Relaxed structures: MnRhSi

In MnRhSi, one Rh atom in 8 was replaced by Ir or Au. All runs used one cell of 24 atoms, in which the atoms and the lattice relaxed.

MnRhSi (Pnma), spin-polarized, relaxed in r2SCAN:
{"group": "Pnma", "cell": {"a": 6.088, "b": 3.821, "c": 7.176}, "sites": [["Mn", "4c", 0.0269, 0.75, 0.181], ["Rh", "4c", 0.1615, 0.75, 0.5636], ["Si", "4c", 0.2262, 0.25, 0.377]]}

MnRhSi (Pnma), spin-polarized, relaxed in HSE06:
{"group": "Pnma", "cell": {"a": 6.252, "b": 3.853, "c": 7.1}, "sites": [["Mn", "4c", 0.0219, 0.25, 0.1776], ["Rh", "4c", 0.1596, 0.25, 0.5614], ["Si", "4c", 0.2158, 0.75, 0.3754]]}

Ir substituting for Rh in MnRhSi (Pnma), 1 in 8, spin-polarized, relaxed in r2SCAN:
24
Lattice="-6.0962 3.8261 -0.0017 6.0962 3.8261 0.0017 -0.0021 -3.8261 -7.1752" pbc="T T T"
Ir -2.06 0.957 -6.722
Rh 4.03 0.957 -6.719
Si -4.432 0.957 -6.292
Si 1.672 0.957 -6.288
Mn -0.167 -0.955 -5.874
Mn -0.166 2.868 -5.874
Mn -3.214 2.872 -4.886
Mn 2.882 2.868 -4.885
Si -1.368 0.957 -4.47
Si 4.718 0.957 -4.469
Rh 0.989 0.957 -4.038
Rh 0.981 4.783 -4.042
Rh -0.985 -0.956 -3.132
Rh -0.985 2.869 -3.132
Si -4.721 2.868 -2.705
Si 1.375 2.871 -2.703
Mn -2.888 0.957 -2.295
Mn 3.209 0.957 -2.292
Mn 0.162 0.957 -1.297
Mn 0.167 4.783 -1.301
Si -1.673 2.863 -0.888
Si 4.424 2.876 -0.886
Rh -4.036 2.867 -0.456
Rh 2.06 2.873 -0.454

Ir substituting for Rh in MnRhSi (Pnma), 1 in 8, spin-polarized, relaxed in PBEsol:
24
Lattice="-5.8523 3.7813 0 5.8523 3.7813 0 0 -3.7813 -7.1769" pbc="T T T"
Ir -1.97 0.945 -6.727
Rh 3.871 0.945 -6.72
Si -4.345 0.945 -6.307
Si 1.518 0.945 -6.298
Mn -0.196 -0.94 -5.849
Mn -0.196 2.831 -5.849
Mn -3.114 2.832 -4.906
Mn 2.739 2.84 -4.906
Si 4.433 0.945 -4.458
Si -1.408 0.945 -4.447
Rh 0.939 4.727 -4.052
Rh 0.952 0.945 -4.041
Rh -0.94 -0.948 -3.129
Rh -0.94 2.839 -3.129
Si -4.433 2.833 -2.719
Si 1.419 2.839 -2.719
Mn -2.743 0.945 -2.28
Mn 3.115 0.945 -2.27
Mn 0.192 0.945 -1.327
Mn 0.193 4.727 -1.323
Si -1.517 2.82 -0.88
Si 4.335 2.852 -0.88
Rh -3.878 2.832 -0.454
Rh 1.975 2.84 -0.454

Ir substituting for Rh in MnRhSi (Pnma), 1 in 8, spin-polarized, relaxed in HSE06:
24
Lattice="-6.2539 3.8565 -0.0021 6.2539 3.8565 0.0021 -0.0026 -3.8565 -7.1021" pbc="T T T"
Ir -2.131 0.964 -6.669
Rh 4.12 0.964 -6.666
Si -4.487 0.964 -6.215
Si 1.774 0.964 -6.217
Mn -0.141 -0.963 -5.842
Mn -0.141 2.892 -5.842
Mn -3.265 2.896 -4.811
Mn 2.989 2.889 -4.809
Si -1.344 0.964 -4.441
Si 4.904 0.964 -4.433
Rh 1.001 0.964 -3.984
Rh 0.994 4.821 -3.983
Rh -0.998 -0.962 -3.116
Rh -0.998 2.89 -3.116
Si -4.907 2.892 -2.666
Si 1.347 2.893 -2.664
Mn -2.993 0.964 -2.294
Mn 3.259 0.964 -2.295
Mn 0.136 0.964 -1.256
Mn 0.138 4.821 -1.263
Si -1.773 2.887 -0.888
Si 4.481 2.897 -0.886
Rh -4.125 2.891 -0.436
Rh 2.128 2.894 -0.434

Au substituting for Rh in MnRhSi (Pnma), 1 in 8, spin-polarized, relaxed in r2SCAN:
24
Lattice="-6.1943 3.7895 0.0041 6.1943 3.7895 -0.0041 0.0054 -3.7895 -7.2096" pbc="T T T"
Au -2.109 0.947 -6.696
Rh 4.069 0.947 -6.731
Si -4.631 0.947 -6.325
Si 1.694 0.947 -6.327
Mn -0.149 -0.952 -5.967
Mn -0.149 2.847 -5.967
Mn -3.293 2.846 -4.874
Mn 2.902 2.838 -4.878
Si 4.823 0.947 -4.534
Si -1.365 0.947 -4.384
Rh 1.001 0.947 -4.065
Rh 1.004 4.737 -4.048
Rh -0.973 -0.975 -3.158
Rh -0.973 2.87 -3.158
Si -4.808 2.846 -2.688
Si 1.386 2.839 -2.692
Mn -2.955 0.947 -2.321
Mn 3.287 0.947 -2.344
Mn 0.179 0.947 -1.26
Mn 0.176 4.737 -1.254
Si -1.668 2.772 -0.941
Si 4.526 2.912 -0.945
Rh 2.143 2.831 -0.481
Rh -4.052 2.854 -0.477

Au substituting for Rh in MnRhSi (Pnma), 1 in 8, spin-polarized, relaxed in PBEsol:
24
Lattice="-5.8891 3.7635 0.01 5.8891 3.7635 -0.01 0.012 -3.7635 -7.2136" pbc="T T T"
Rh 3.906 0.941 -6.764
Au -2.013 0.941 -6.702
Si -4.523 0.941 -6.349
Si 1.549 0.941 -6.341
Mn -0.178 -0.912 -5.915
Mn -0.178 2.794 -5.915
Mn -3.142 2.826 -4.892
Mn 2.748 2.819 -4.902
Si 4.495 0.941 -4.526
Si -1.414 0.941 -4.363
Rh 0.96 0.941 -4.072
Rh 0.966 4.704 -4.07
Rh -0.92 -0.97 -3.157
Rh -0.92 2.852 -3.157
Si -4.457 2.817 -2.706
Si 1.432 2.828 -2.716
Mn -2.775 0.941 -2.282
Mn 3.151 0.941 -2.327
Mn 0.209 0.941 -1.351
Mn 0.196 4.704 -1.283
Si -1.5 2.771 -0.927
Si 4.389 2.874 -0.937
Rh -3.864 2.838 -0.451
Rh 2.025 2.807 -0.461

Au substituting for Rh in MnRhSi (Pnma), 1 in 8, spin-polarized, relaxed in HSE06:
24
Lattice="-6.2839 3.8585 0.0052 6.2839 3.8585 -0.0052 0.0068 -3.8585 -7.1679" pbc="T T T"
Au -2.108 0.965 -6.682
Rh 4.133 0.965 -6.718
Si -4.616 0.965 -6.282
Si 1.786 0.965 -6.278
Mn -0.12 -0.967 -5.891
Mn -0.12 2.896 -5.891
Mn 2.991 2.888 -4.852
Mn -3.293 2.9 -4.847
Si 4.93 0.965 -4.501
Si -1.338 0.965 -4.337
Rh 1.01 0.965 -4.029
Rh 1.007 4.823 -4.018
Rh -0.982 -0.993 -3.141
Rh -0.982 2.923 -3.141
Si -4.914 2.9 -2.689
Si 1.37 2.888 -2.695
Mn -3.055 0.965 -2.315
Mn 3.304 0.965 -2.32
Mn 0.159 0.965 -1.287
Mn 0.161 4.823 -1.282
Si 4.512 2.979 -0.953
Si -1.772 2.809 -0.948
Rh -4.132 2.901 -0.455
Rh 2.152 2.887 -0.46
